Relaxed structures: Ta3WC2

In Ta3WC2, one Ta atom in 12 (site 2 of 3) was replaced by Ti or Nb. All runs used one cell of 24 atoms, in which the atoms and the lattice relaxed.

Ta3WC2 (P3m1), relaxed in TPSS (VASP):
{"group": "P3m1", "cell": {"a": 3.1, "c": 9.706}, "sites": [["C", "1a", 0, 0, 0.0034], ["C", "1a", 0, 0, 0.4938], ["Ta", "1b", "1/3", "2/3", 0.8738], ["Ta", "1c", "2/3", "1/3", 0.1327], ["Ta", "1c", "2/3", "1/3", 0.6225], ["W", "1b", "1/3", "2/3", 0.3738]]}

Ti substituting for Ta (site 2 of 3) in Ta3WC2 (P3m1), 1 in 12, relaxed in PBEsol (VASP):
{"group": "P3m1", "cell": {"a": 6.154, "c": 9.667}, "sites": [["C", "1c", "2/3", "1/3", 0.0022], ["C", "1c", "2/3", "1/3", 0.4944], ["C", "3d", 0.1655, 0.331, 0.4959], ["C", "3d", 0.1667, 0.3334, 0.003], ["Ta", "1a", 0, 0, 0.132], ["Ta", "1b", "1/3", "2/3", 0.8735], ["Ta", "3d", 0.0002, 0.5001, 0.6228], ["Ta", "3d", 0.3325, 0.1663, 0.8735], ["Ta", "3d", 0.5, 0.0001, 0.1319], ["Ti", "1a", 0, 0, 0.6191], ["W", "1b", "1/3", "2/3", 0.3738], ["W", "3d", 0.3322, 0.1661, 0.3746]]}

Nb substituting for Ta (site 2 of 3) in Ta3WC2 (P3m1), 1 in 12, relaxed in PBEsol (VASP):
{"group": "P3m1", "cell": {"a": 6.175, "c": 9.661}, "sites": [["C", "1c", "2/3", "1/3", 0.0033], ["C", "1c", "2/3", "1/3", 0.4942], ["C", "3d", 0.1668, 0.3335, 0.0033], ["C", "3d", 0.1673, 0.3347, 0.4937], ["Nb", "1a", 0, 0, 0.6212], ["Ta", "1a", 0, 0, 0.1319], ["Ta", "1b", "1/3", "2/3", 0.8743], ["Ta", "3d", 0.0001, 0.5001, 0.132], ["Ta", "3d", 0.0001, 0.5001, 0.6223], ["Ta", "3d", 0.3334, 0.1667, 0.8747], ["W", "1b", "1/3", "2/3", 0.3735], ["W", "3d", 0.3331, 0.1665, 0.3746]]}

Nb substituting for Ta (site 2 of 3) in Ta3WC2 (P3m1), 1 in 12, relaxed in TPSS (VASP):
{"group": "P3m1", "cell": {"a": 6.202, "c": 9.711}, "sites": [["C", "1c", "2/3", "1/3", 0.0036], ["C", "1c", "2/3", "1/3", 0.494], ["C", "3d", 0.1668, 0.3336, 0.0036], ["C", "3d", 0.1679, 0.3358, 0.493], ["Nb", "1a", 0, 0, 0.623], ["Ta", "1a", 0, 0, 0.1327], ["Ta", "1b", "1/3", "2/3", 0.8738], ["Ta", "3d", 0.0001, 0.5001, 0.1329], ["Ta", "3d", 0.0003, 0.5001, 0.6224], ["Ta", "3d", 0.3335, 0.1668, 0.8743], ["W", "1b", "1/3", "2/3", 0.3723], ["W", "3d", 0.333, 0.1665, 0.3741]]}
